KNiPO4 (Pna21)

The starting structure is Materials Project mp-22655.

VASP relaxed the atoms and the lattice in PBE+U, with PBE PAW potentials (O, P, K_sv, Ni_pv), a 520 eV cutoff, Gaussian smearing of 0.05 eV, U = 6.2 eV on Ni d and 3×3×5 k-points along the computed cell's own vectors. r2SCAN was run once at that geometry, with no U, from the same starting spins. The spins are collinear and spin–orbit coupling is left out, so no moment has an orbital part. An atom's moment is the part within a sphere round it, so the atoms' moments needn't add up to the cell's. In a test, such moments on V to Ni lay typically 0.2 to 0.4 μB from measured ordered moments. In a test, a search of spin orders like the one below ended with antiparallel spins for three in four known antiferromagnets, and with parallel ones for seven in eight ferromagnets.

Computing times, on virtual CPUs of a shared server
Method | k-points | Work | Runs | Total CPU time
PBE+U (VASP) | 3×3×5 | 1 cell of 28 atoms, relaxed | 6 | 5.4 h
r2SCAN (VASP) | 3×3×5 | 1 cell of 28 atoms, fixed geometry | 1 | 97 min
A total includes any relaxation, mostly from another method's geometry, and further runs for band edges, spin states, other properties or references, whose cells and meshes can differ.

The PBE+U formation energy is against the pure elements, each relaxed by the same method but with no U on Ni. It includes the fitted corrections of Wang et al. (2021) that the Materials Project uses: −0.687 eV for each O and −2.541 eV for each Ni. In a test on known compounds, such values lay typically 0.05 eV per atom from measured enthalpies, and over 0.18 in one case of ten. It doesn't show whether the crystal is stable against other compounds.

The crystal is orthorhombic (Pna21). Its 28-atom cell in POSCAR format:
KNiPO4
1.0
8.7212 0 0
0 9.3744 0
0 0 4.9874
O P K Ni
16 4 4 4
Direct
0.7547 0.2813 0.1423
0.2453 0.7187 0.6423
0.7453 0.7813 0.6423
0.2547 0.2187 0.1423
0.4521 0.4169 0.1854
0.5479 0.5831 0.6854
0.0479 0.9169 0.6854
0.9521 0.0831 0.1854
0.2855 0.3886 0.7559
0.7145 0.6114 0.2559
0.2145 0.8886 0.2559
0.7855 0.1114 0.7559
0.6822 0.0187 0.2123
0.3178 0.9813 0.7123
0.8178 0.5187 0.7123
0.1822 0.4813 0.2123
0.7901 0.1253 0.0639
0.2099 0.8747 0.5639
0.7099 0.6253 0.5639
0.2901 0.3747 0.0639
0.4968 0.1829 0.5175
0.5032 0.8171 0.0175
0.0032 0.6829 0.0175
0.9968 0.3171 0.5175
0.6549 0.4578 0.9993
0.3451 0.5422 0.4993
0.8451 0.9578 0.4993
0.1549 0.0422 0.9993

Spin moments in μB, in the same order of atoms:
PBE+U: 0.01 −0.01 −0.01 0.01 0.00 0.00 0.00 0.00 −0.03 0.03 0.03 −0.03 −0.02 0.02 0.02 −0.02 0.00 0.00 0.00 0.00 0.00 0.00 0.00 0.00 1.80 −1.80 −1.80 1.80
r2SCAN: 0.02 −0.02 −0.02 0.02 −0.01 0.01 0.01 −0.01 −0.06 0.06 0.06 −0.06 −0.04 0.04 0.04 −0.04 0.01 −0.01 −0.01 0.01 0.00 0.00 0.00 0.00 1.69 −1.69 −1.69 1.69

Property | Method and value
Net spin moment of the 28-atom cell | PBE+U gives 0.00 μB, r2SCAN gives 0.00 μB
Formation energy | PBE+U gives −2.337 eV/atom
Volume | PBE+U gives 14.56 Å³ per atom

In PBE+U the state given has antiparallel spins that cancel, and a gap at the computed k-points. Its spins started with sizes of 3 μB on Ni. The crystal was first relaxed from a start with parallel spins, and two other patterns of signs were then tried at that geometry. The lower lay 3 meV per atom of Ni below the first state, so it was relaxed in its turn and is the one given. The first had parallel spins, with a net moment of 8.00 μB for this cell. So small a difference leaves the true order open. The relaxation kept the symmetry of the atoms and their starting spins. Any distortions of under 0.02 Å were then averaged out.

The measured lattice constant a is 8.64 Å (Crystallography Open Database entry 1530305, 1973), while PBE+U gives 8.721 Å. The measured lattice constant b is 9.28 Å (Crystallography Open Database entry 1530305, 1973), while PBE+U gives 9.374 Å. The measured lattice constant c is 4.93 Å (Crystallography Open Database entry 1530305, 1973), while PBE+U gives 4.987 Å.